Relaxed structures: Fe3Ge

One point defect at a time was put into Fe3Ge: Fe vacancy; Ge-on-Fe antisite; Ge vacancy. The perfect cell has 32 atoms. Its lattice was held, and the atoms relaxed.

A neutral Fe vacancy in Fe3Ge (Pm-3m), 32-atom cell, spin-polarized, relaxed in PBE:
{"group": "P4/mmm", "cell": {"a": 7.274, "c": 7.274}, "sites": [["Fe", "1b", 0, 0, 0.5], ["Fe", "1c", 0.5, 0.5, 0], ["Fe", "1d", 0.5, 0.5, 0.5], ["Fe", "2e", 0, 0.5, 0.5], ["Fe", "2f", 0, 0.5, 0], ["Fe", "8s", 0, 0.2481, 0.248], ["Fe", "8t", 0.2498, 0.5, 0.2488], ["Ge", "4j", 0.2443, 0.2443, 0], ["Ge", "4k", 0.2489, 0.2489, 0.5]]}

A neutral Ge-on-Fe antisite in Fe3Ge (Pm-3m), 32-atom cell, spin-polarized, relaxed in PBE:
{"group": "P4/mmm", "cell": {"a": 7.274, "c": 7.274}, "sites": [["Fe", "1b", 0, 0, 0.5], ["Fe", "1c", 0.5, 0.5, 0], ["Fe", "1d", 0.5, 0.5, 0.5], ["Fe", "2e", 0, 0.5, 0.5], ["Fe", "2f", 0, 0.5, 0], ["Fe", "8s", 0, 0.2501, 0.2454], ["Fe", "8t", 0.2491, 0.5, 0.255], ["Ge", "1a", 0, 0, 0], ["Ge", "4j", 0.2623, 0.2623, 0], ["Ge", "4k", 0.2463, 0.2463, 0.5]]}

A neutral Ge vacancy in Fe3Ge (Pm-3m), 32-atom cell, spin-polarized, relaxed in PBE:
{"group": "Pm-3m", "cell": {"a": 7.274}, "sites": [["Fe", "12i", 0, 0.245, 0.245], ["Fe", "12j", 0.2502, 0.2502, 0.5], ["Ge", "1b", 0.5, 0.5, 0.5], ["Ge", "3c", 0, 0.5, 0.5], ["Ge", "3d", 0, 0, 0.5]]}
